Relaxed structures: HfNbSe4

In a sheet of HfNbSe4, every Se atom was replaced by S or Te. Each began in the structure of HfNbSe4, and the atoms and the in-plane lattice relaxed within its symmetry.

A sheet of HfNbS4, relaxed in PBEsol (Quantum ESPRESSO):
6
Lattice="5.9963 0 0 0 3.4407 0 0 0 16.1145" pbc="T T F"
S 2.028 0 6.563
S 4.953 1.72 6.551
Hf 0 0 8.057
Nb 2.998 1.72 8.057
S 3.969 0 9.551
S 1.043 1.72 9.564

A sheet of HfNbTe4, relaxed in PBEsol (Quantum ESPRESSO):
6
Lattice="6.4924 0 0 0 3.734 0 0 0 16.5761" pbc="T T F"
Te 2.191 0 6.483
Te 5.38 1.867 6.458
Hf 0 0 8.288
Nb 3.246 1.867 8.288
Te 4.302 0 10.093
Te 1.113 1.867 10.119

A sheet of HfNbS4, held on the lattice of HfNbSe4, relaxed in PBEsol (Quantum ESPRESSO):
6
Lattice="6.1747 0 0 0 3.5498 0 0 0 16.2902" pbc="T T F"
S 2.09 0 6.697
S 5.101 1.775 6.686
Hf 0 0 8.145
Nb 3.087 1.775 8.145
S 4.085 0 9.593
S 1.074 1.775 9.605
